Relaxed structures: HfCoNi4

In HfCoNi4, one Ni atom in 16 was replaced by Cu or Au. All runs used one cell of 24 atoms, in which the atoms and the lattice relaxed.

HfCoNi4 (F-43m), spin-polarized, relaxed in r2SCAN:
{"group": "F-43m", "cell": {"a": 6.643}, "sites": [["Co", "4c", 0.25, 0.25, 0.25], ["Hf", "4a", 0, 0, 0], ["Ni", "16e", 0.124, 0.124, 0.624]]}

Cu substituting for Ni in HfCoNi4 (F-43m), 1 in 16, spin-polarized, relaxed in r2SCAN:
{"group": "R3m", "cell": {"a": 9.414, "c": 11.499}, "sites": [["Co", "3a", 0, 0, 0.2495], ["Co", "9b", 0.1672, 0.3345, 0.5833], ["Cu", "3a", 0, 0, 0.6241], ["Hf", "3a", 0, 0, 0.0005], ["Hf", "9b", 0.0025, 0.5012, 0.0004], ["Ni", "9b", 0.0003, 0.5001, 0.624], ["Ni", "9b", 0.0841, 0.1683, 0.7928], ["Ni", "9b", 0.1658, 0.0829, 0.4575], ["Ni", "18c", 0.084, 0.4159, 0.792]]}

Cu substituting for Ni in HfCoNi4 (F-43m), 1 in 16, spin-polarized, relaxed in PBEsol:
{"group": "R3m", "cell": {"a": 9.35, "c": 11.422}, "sites": [["Co", "3a", 0, 0, 0.2487], ["Co", "9b", 0.1681, 0.3362, 0.5838], ["Cu", "3a", 0, 0, 0.6239], ["Hf", "3a", 0, 0, 0.0004], ["Hf", "9b", 0.0023, 0.5012, 0.0005], ["Ni", "9b", 0.0005, 0.5003, 0.624], ["Ni", "9b", 0.0842, 0.1685, 0.7924], ["Ni", "9b", 0.1656, 0.0828, 0.4573], ["Ni", "18c", 0.0839, 0.4159, 0.7922]]}

Au substituting for Ni in HfCoNi4 (F-43m), 1 in 16, spin-polarized, relaxed in r2SCAN:
{"group": "R3m", "cell": {"a": 9.449, "c": 11.701}, "sites": [["Au", "3a", 0, 0, 0.3763], ["Co", "3a", 0, 0, 0.752], ["Co", "9b", 0.0084, 0.5042, 0.7509], ["Hf", "3a", 0, 0, 0.9971], ["Hf", "9b", 0.1698, 0.3395, 0.3335], ["Ni", "9b", 0.0836, 0.1672, 0.5494], ["Ni", "9b", 0.1669, 0.3339, 0.7091], ["Ni", "9b", 0.1692, 0.0846, 0.2003], ["Ni", "18c", 0.0013, 0.2507, 0.8742]]}

Au substituting for Ni in HfCoNi4 (F-43m), 1 in 16, spin-polarized, relaxed in PBEsol:
{"group": "R3m", "cell": {"a": 9.38, "c": 11.633}, "sites": [["Au", "3a", 0, 0, 0.3773], ["Co", "3a", 0, 0, 0.7519], ["Co", "9b", 0.012, 0.506, 0.7519], ["Hf", "3a", 0, 0, 0.9965], ["Hf", "9b", 0.1695, 0.3391, 0.3337], ["Ni", "9b", 0.0834, 0.1669, 0.5503], ["Ni", "9b", 0.1681, 0.3362, 0.7087], ["Ni", "9b", 0.169, 0.0845, 0.2011], ["Ni", "18c", 0.0013, 0.251, 0.8729]]}
